Crystal record: Sr3ZnO4 (Amm2)

This crystal was derived from BaO (P42/mnm) by replacing 25% of the Ba by Sr in an ordered pattern, then replacing Sr by Zn, then replacing Ba by Sr.

We optimised the atoms and lattice with plane-wave HSE06 in VASP, keeping the symmetry. For comparison we relaxed it with r2SCAN (VASP) and the machine-learned potential MACE-MPA-0.

Computing times, on virtual CPUs of a shared Intel Xeon server
Method | k-points | One run
HSE06 (VASP) | 2×2×4 | 6.2 min on 4 CPUs
r2SCAN (VASP) | 4×4×7 | 4.1 min on 2 CPUs
DD-r2SCANH (VASP) | 2×2×4 | 2.5 min on 4 CPUs
G0W0@r2SCAN (VASP) | 2×2×4 | 17 min on 16 CPUs
evGW0@r2SCAN (VASP) | 2×2×4 | 7.9 min on 16 CPUs
G0W0+BSE (VASP) | 4×4×7 | 11 min on 16 CPUs
MACE-MPA-0 | n/a | under 1 s on 1 CPU
One run is the wall time to compute the 8-atom cell from scratch, at fixed geometry with those k-points, plus any analysis of its bands, orbitals and charges, which differs between methods. One run of DD-r2SCANH (VASP) leaves out the run for its permittivity. Semilocal runs correct the energies, forces and stresses of HSE06 (VASP) for a coarse k-mesh, and a single run's time leaves them out. The time of a method with +BSE in its name includes its semilocal bands and screening, but not the run whose gap it borrows.

A machine-learned potential finds that this structure, once disturbed, distorts and gains at least 88 meV per atom. Optical values are for the mean permittivity over polarisations, from direct transitions, broadened by 0.1 eV or more, and lack excitons, local fields and phonons. They have a k-mesh of their own (8×8×12), which can leave them a few per cent off. For HSE06 they come from its own bands, often on a coarser mesh. The onset of absorption is not the band gap. In tests on known crystals, it was typically 23% too low in PBEsol and 8% too low in r2SCAN, but 9% too high with the hybrid HSE06. The HSE06 k-mesh is coarse, which can put its gap about 0.1 eV off.

data_Sr3ZnO4
_symmetry_space_group_name_H-M 'Amm2'
_symmetry_Int_Tables_number 38
_cell_length_a 3.846
_cell_length_b 9.384
_cell_length_c 8.675
_cell_angle_alpha 90
_cell_angle_beta 90
_cell_angle_gamma 90
loop_
_atom_site_label
_atom_site_fract_x
_atom_site_fract_y
_atom_site_fract_z
O1 0 0.1692 0.031
O2 0.5 0 0.6727
O3 0.5 0 0.2877
Zn1 0 0 0.1753
Sr1 0 0 0.8254
Sr2 0.5 0.1882 0.4885

Property | Method and value
Band gap (eV) | HSE06 gives 3.26, r2SCAN gives 2.21
Formation energy (eV/atom) | HSE06 gives −2.290, r2SCAN gives −2.441, MACE-MPA-0 gives −2.359
Volume per atom (Å³) | HSE06 gives 19.57, r2SCAN gives 19.43, MACE-MPA-0 gives 20.24
Onset of strong absorption (10 per μm), in eV | HSE06 gives 4.43, r2SCAN gives 3.43

In HSE06 the gap is indirect; the valence edge is mainly O p. The self-consistent evGW0@r2SCAN in the program VASP gives a band gap of 3.43 eV. The hybrid DD-r2SCANH in the program VASP disagrees on the band gap, giving 4.33 eV. Excitons were added by the Bethe-Salpeter equation (G0W0+BSE, in VASP), on r2SCAN bands moved rigidly to the gap of G0W0@r2SCAN. The equation's k-mesh and limited bands can put its refractive index 5% off, or 10% near the absorption edge. Too narrow a borrowed gap puts the excitons too low by as much, and an index too high. In G0W0+BSE, the mean refractive index at 589 nm is 2.04.

At 0 K, PBEsol in the program VASP finds no imaginary vibration at the zone centre, though MACE-MPA-0 finds it unstable, with imaginary vibration at the zone centre (down to 76i cm⁻¹).